Orthorhombic V2Ni2Pb from first principles

The starting structure is that of Hf2Ni2Sn (P4/mbm), with Hf replaced by V, and Sn replaced by Pb.

VASP relaxed the atoms and the lattice in PBE, with PBE PAW potentials (V_pv, Ni_pv, Pb_d), a 520 eV cutoff, Gaussian smearing of 0.1 eV and 9×4×2 k-points along the computed cell's own vectors. The spins are collinear and spin–orbit coupling is left out, so no moment has an orbital part. An atom's moment is the part within a sphere round it, so the atoms' moments needn't add up to the cell's. In a test, such moments on V to Ni lay typically 0.2 to 0.4 μB from measured ordered moments. In a test, a search of spin orders like the one below ended with antiparallel spins for three in four known antiferromagnets, and with parallel ones for seven in eight ferromagnets.

Computing times, on virtual CPUs of a shared Intel Xeon server
Method | k-points | Work | Runs | Total CPU time
PBE (VASP) | 9×4×2 | 1 cell of 20 atoms, relaxed | 15 | 13 h
A total includes any relaxation, mostly from another method's geometry, and further runs for band edges, spin states, other properties or references, whose cells and meshes can differ.

A machine-learned potential finds that the relaxed structure, once disturbed, distorts and gains about 87 meV per atom or more. The relaxed crystal lies within 0.1 Å of the higher symmetry P4/mbm. In a test of crystals so near a higher symmetry, about one in twenty had stopped over 1 meV per atom short of its minimum. The PBE formation energy is against the pure elements, each relaxed by the same method, and has no fitted corrections. In a test on known compounds, such values lay typically 0.05 eV per atom from measured enthalpies, and over 0.18 in one case of ten.

The crystal is orthorhombic (Pmc21). Its 20-atom cell in extended XYZ format, in Å:
20
Lattice="0 0 3.1432 6.8598 0 0 0 13.7248 0" pbc="T T T"
V 4.513 1.08 1.572
V 2.347 5.76 1.572
V 5.777 4.533 1.572
V 1.083 2.351 1.572
V 4.513 7.942 1.572
V 2.347 12.622 1.572
V 5.777 11.396 1.572
V 1.083 9.213 1.572
Ni 4.283 6.016 0
Ni 0.853 4.277 0
Ni 5.999 2.569 0
Ni 2.57 0.862 0
Ni 4.283 12.879 0
Ni 0.853 11.14 0
Ni 5.999 9.432 0
Ni 2.57 7.724 0
Pb 3.436 3.431 0
Pb 0.007 13.725 0
Pb 3.436 10.294 0
Pb 0.007 6.862 0

Spin moments in μB, in the same order of atoms:
PBE: 1.03 −1.18 1.18 1.03 −1.03 1.18 −1.18 −1.03 0.00 0.00 0.09 0.09 0.00 0.00 −0.09 −0.09 −0.02 −0.02 0.02 0.02

Net spin moment of the 20-atom cell: PBE gives 0.00 μB
Formation energy: PBE gives 0.197 eV/atom
Volume: PBE gives 14.80 Å³ per atom

In PBE the state given has antiparallel spins that cancel, and no gap or one of under 0.1 eV. Its spins started with sizes of 2.5 μB on V. The cell was doubled to hold this order. The crystal was first relaxed from a start with parallel spins, and two other patterns of signs were then tried at that geometry. The lower lay 10 meV per atom of V below the first state, so it was relaxed in its turn and is the one given. The first had parallel spins, with a net moment of 8.07 μB for this cell. An order that wasn't tried may lie lower. The relaxation kept the symmetry of the atoms and their starting spins. Any distortions of under 0.02 Å were then averaged out. The crystal started in the space group P4/mbm and ended in Pmc21. That change may belong to this one state at 0 K, and need not be seen in a sample.

As the formation energy is positive, the crystal is unstable against its elements in this method.